Relaxed structures: Rb3KS2

In Rb3KS2, one S atom in 8 was replaced by P, Br or Bi. All runs used one cell of 24 atoms, in which the atoms and the lattice relaxed.

Rb3KS2 (P-4m2), relaxed in r2SCAN+D4:
{"group": "P-4m2", "cell": {"a": 5.418, "c": 7.661}, "sites": [["K", "1d", 0, 0, 0.5], ["Rb", "1a", 0, 0, 0], ["Rb", "1b", 0.5, 0.5, 0], ["Rb", "1c", 0.5, 0.5, 0.5], ["S", "2g", 0, 0.5, 0.256]]}

P substituting for S in Rb3KS2 (P-4m2), 1 in 8, spin-polarized, relaxed in r2SCAN:
{"group": "Imm2", "cell": {"a": 10.861, "b": 10.968, "c": 15.486}, "sites": [["K", "4d", 0, 0.2429, 0.2529], ["K", "4d", 0, 0.2508, 0.7493], ["P", "2b", 0, 0.5, 0.1287], ["Rb", "4c", 0.2485, 0, 0.7534], ["Rb", "4c", 0.2488, 0.5, 0.5003], ["Rb", "4c", 0.249, 0.5, 0.7497], ["Rb", "4c", 0.2491, 0, 0.4962], ["Rb", "4d", 0, 0.2424, 0.9973], ["Rb", "4d", 0, 0.2502, 0.5007], ["S", "2a", 0, 0, 0.1283], ["S", "2a", 0, 0, 0.6278], ["S", "2b", 0, 0.5, 0.6277], ["S", "8e", 0.25, 0.2497, 0.372]]}

P substituting for S in Rb3KS2 (P-4m2), 1 in 8, spin-polarized, relaxed in PBEsol:
{"group": "Imm2", "cell": {"a": 10.732, "b": 10.833, "c": 15.305}, "sites": [["K", "4d", 0, 0.2433, 0.2526], ["K", "4d", 0, 0.2505, 0.7493], ["P", "2b", 0, 0.5, 0.1285], ["Rb", "4c", 0.2488, 0.5, 0.5004], ["Rb", "4c", 0.249, 0.5, 0.7496], ["Rb", "4c", 0.2491, 0, 0.7534], ["Rb", "4c", 0.2497, 0, 0.4963], ["Rb", "4d", 0, 0.2429, 0.9975], ["Rb", "4d", 0, 0.2501, 0.5007], ["S", "2a", 0, 0, 0.128], ["S", "2a", 0, 0, 0.6276], ["S", "2b", 0, 0.5, 0.6274], ["S", "8e", 0.25, 0.2498, 0.3722]]}

P substituting for S in Rb3KS2 (P-4m2), 1 in 8, spin-polarized, relaxed in r2SCAN+D4:
{"group": "Imm2", "cell": {"a": 10.826, "b": 10.932, "c": 15.436}, "sites": [["K", "4d", 0, 0.2427, 0.2529], ["K", "4d", 0, 0.2507, 0.7493], ["P", "2b", 0, 0.5, 0.1288], ["Rb", "4c", 0.2485, 0, 0.7533], ["Rb", "4c", 0.2489, 0.5, 0.5002], ["Rb", "4c", 0.2489, 0.5, 0.7498], ["Rb", "4c", 0.2491, 0, 0.4963], ["Rb", "4d", 0, 0.2425, 0.9972], ["Rb", "4d", 0, 0.2503, 0.5007], ["S", "2a", 0, 0, 0.1284], ["S", "2a", 0, 0, 0.6278], ["S", "2b", 0, 0.5, 0.6277], ["S", "8e", 0.25, 0.2503, 0.8719]]}

P substituting for S in Rb3KS2 (P-4m2), 1 in 8, spin-polarized, relaxed in HSE06:
{"group": "Imm2", "cell": {"a": 10.879, "b": 10.985, "c": 15.517}, "sites": [["K", "4d", 0, 0.2436, 0.2526], ["K", "4d", 0, 0.2508, 0.7494], ["P", "2b", 0, 0.5, 0.1286], ["Rb", "4c", 0.2483, 0, 0.7536], ["Rb", "4c", 0.2488, 0.5, 0.5005], ["Rb", "4c", 0.249, 0, 0.496], ["Rb", "4c", 0.2492, 0.5, 0.7496], ["Rb", "4d", 0, 0.2431, 0.9975], ["Rb", "4d", 0, 0.2502, 0.5006], ["S", "2a", 0, 0, 0.128], ["S", "2a", 0, 0, 0.6276], ["S", "2b", 0, 0.5, 0.6275], ["S", "8e", 0.25, 0.2503, 0.8722]]}

Br substituting for S in Rb3KS2 (P-4m2), 1 in 8, relaxed in r2SCAN:
{"group": "Imm2", "cell": {"a": 10.995, "b": 11.038, "c": 15.578}, "sites": [["Br", "2a", 0, 0, 0.1277], ["K", "4d", 0, 0.2464, 0.7479], ["K", "4d", 0, 0.2694, 0.2589], ["Rb", "4c", 0.2369, 0.5, 0.4927], ["Rb", "4c", 0.2386, 0.5, 0.7557], ["Rb", "4c", 0.2456, 0, 0.7483], ["Rb", "4c", 0.2464, 0, 0.5014], ["Rb", "4d", 0, 0.2462, 0.5024], ["Rb", "4d", 0, 0.2633, 0.9933], ["S", "2a", 0, 0, 0.6278], ["S", "2b", 0, 0.5, 0.1283], ["S", "2b", 0, 0.5, 0.6274], ["S", "8e", 0.2493, 0.2503, 0.3719]]}

Br substituting for S in Rb3KS2 (P-4m2), 1 in 8, relaxed in PBEsol:
{"group": "Imm2", "cell": {"a": 10.871, "b": 10.909, "c": 15.399}, "sites": [["Br", "2a", 0, 0, 0.1275], ["K", "4d", 0, 0.2465, 0.7479], ["K", "4d", 0, 0.2694, 0.259], ["Rb", "4c", 0.2368, 0.5, 0.4927], ["Rb", "4c", 0.2385, 0.5, 0.7557], ["Rb", "4c", 0.2455, 0, 0.7482], ["Rb", "4c", 0.2464, 0, 0.5014], ["Rb", "4d", 0, 0.2462, 0.5024], ["Rb", "4d", 0, 0.2633, 0.9932], ["S", "2a", 0, 0, 0.6276], ["S", "2b", 0, 0.5, 0.128], ["S", "2b", 0, 0.5, 0.6272], ["S", "8e", 0.2494, 0.2503, 0.3721]]}

Br substituting for S in Rb3KS2 (P-4m2), 1 in 8, relaxed in r2SCAN+D4:
{"group": "Imm2", "cell": {"a": 10.958, "b": 11.0, "c": 15.525}, "sites": [["Br", "2a", 0, 0, 0.128], ["K", "4d", 0, 0.2465, 0.7479], ["K", "4d", 0, 0.2691, 0.2588], ["Rb", "4c", 0.2371, 0.5, 0.4929], ["Rb", "4c", 0.2387, 0.5, 0.7557], ["Rb", "4c", 0.2458, 0, 0.7483], ["Rb", "4c", 0.2464, 0, 0.5013], ["Rb", "4d", 0, 0.2463, 0.5023], ["Rb", "4d", 0, 0.2631, 0.9934], ["S", "2a", 0, 0, 0.6279], ["S", "2b", 0, 0.5, 0.1283], ["S", "2b", 0, 0.5, 0.6275], ["S", "8e", 0.2494, 0.2503, 0.3718]]}

Br substituting for S in Rb3KS2 (P-4m2), 1 in 8, relaxed in HSE06:
{"group": "Imm2", "cell": {"a": 11.028, "b": 11.067, "c": 15.623}, "sites": [["Br", "2a", 0, 0, 0.1278], ["K", "4d", 0, 0.2462, 0.7479], ["K", "4d", 0, 0.2699, 0.2591], ["Rb", "4c", 0.2365, 0.5, 0.4925], ["Rb", "4c", 0.2379, 0.5, 0.7559], ["Rb", "4c", 0.2453, 0, 0.7481], ["Rb", "4c", 0.2462, 0, 0.5016], ["Rb", "4d", 0, 0.2461, 0.5025], ["Rb", "4d", 0, 0.2638, 0.9929], ["S", "2a", 0, 0, 0.6277], ["S", "2b", 0, 0.5, 0.1283], ["S", "2b", 0, 0.5, 0.6273], ["S", "8e", 0.2492, 0.2503, 0.372]]}

Bi substituting for S in Rb3KS2 (P-4m2), 1 in 8, spin-polarized, relaxed in r2SCAN:
{"group": "Imm2", "cell": {"a": 10.969, "b": 11.115, "c": 15.686}, "sites": [["Bi", "2b", 0, 0.5, 0.1292], ["K", "4d", 0, 0.2329, 0.2578], ["K", "4d", 0, 0.2543, 0.7482], ["Rb", "4c", 0.2357, 0, 0.76], ["Rb", "4c", 0.2378, 0, 0.4898], ["Rb", "4c", 0.2469, 0.5, 0.5016], ["Rb", "4c", 0.2478, 0.5, 0.7488], ["Rb", "4d", 0, 0.2323, 0.992], ["Rb", "4d", 0, 0.2523, 0.5015], ["S", "2a", 0, 0, 0.1287], ["S", "2a", 0, 0, 0.6272], ["S", "2b", 0, 0.5, 0.6276], ["S", "8e", 0.2497, 0.2492, 0.372]]}

Bi substituting for S in Rb3KS2 (P-4m2), 1 in 8, spin-polarized, relaxed in PBEsol:
{"group": "Imm2", "cell": {"a": 10.842, "b": 10.975, "c": 15.501}, "sites": [["Bi", "2b", 0, 0.5, 0.1292], ["K", "4d", 0, 0.2332, 0.2576], ["K", "4d", 0, 0.2542, 0.7481], ["Rb", "4c", 0.2359, 0, 0.7599], ["Rb", "4c", 0.2383, 0, 0.49], ["Rb", "4c", 0.247, 0.5, 0.5018], ["Rb", "4c", 0.2479, 0.5, 0.7486], ["Rb", "4d", 0, 0.233, 0.9922], ["Rb", "4d", 0, 0.2523, 0.5014], ["S", "2a", 0, 0, 0.1283], ["S", "2a", 0, 0, 0.6269], ["S", "2b", 0, 0.5, 0.6274], ["S", "8e", 0.2498, 0.2492, 0.3722]]}

Bi substituting for S in Rb3KS2 (P-4m2), 1 in 8, spin-polarized, relaxed in r2SCAN+D4:
{"group": "Imm2", "cell": {"a": 10.931, "b": 11.078, "c": 15.632}, "sites": [["Bi", "2b", 0, 0.5, 0.1293], ["K", "4d", 0, 0.2327, 0.2578], ["K", "4d", 0, 0.2542, 0.7482], ["Rb", "4c", 0.2357, 0, 0.76], ["Rb", "4c", 0.2377, 0, 0.4899], ["Rb", "4c", 0.2469, 0.5, 0.5016], ["Rb", "4c", 0.2478, 0.5, 0.7488], ["Rb", "4d", 0, 0.2322, 0.992], ["Rb", "4d", 0, 0.2523, 0.5015], ["S", "2a", 0, 0, 0.1287], ["S", "2a", 0, 0, 0.6273], ["S", "2b", 0, 0.5, 0.6276], ["S", "8e", 0.2497, 0.2492, 0.3719]]}

Bi substituting for S in Rb3KS2 (P-4m2), 1 in 8, spin-polarized, relaxed in HSE06:
{"group": "Imm2", "cell": {"a": 10.989, "b": 11.129, "c": 15.72}, "sites": [["Bi", "2b", 0, 0.5, 0.1292], ["K", "4d", 0, 0.234, 0.2574], ["K", "4d", 0, 0.2545, 0.7483], ["Rb", "4c", 0.2356, 0, 0.76], ["Rb", "4c", 0.2382, 0, 0.4898], ["Rb", "4c", 0.2468, 0.5, 0.5019], ["Rb", "4c", 0.2481, 0.5, 0.7485], ["Rb", "4d", 0, 0.2334, 0.9923], ["Rb", "4d", 0, 0.2522, 0.5014], ["S", "2a", 0, 0, 0.1283], ["S", "2a", 0, 0, 0.627], ["S", "2b", 0, 0.5, 0.6275], ["S", "8e", 0.2498, 0.2492, 0.3722]]}
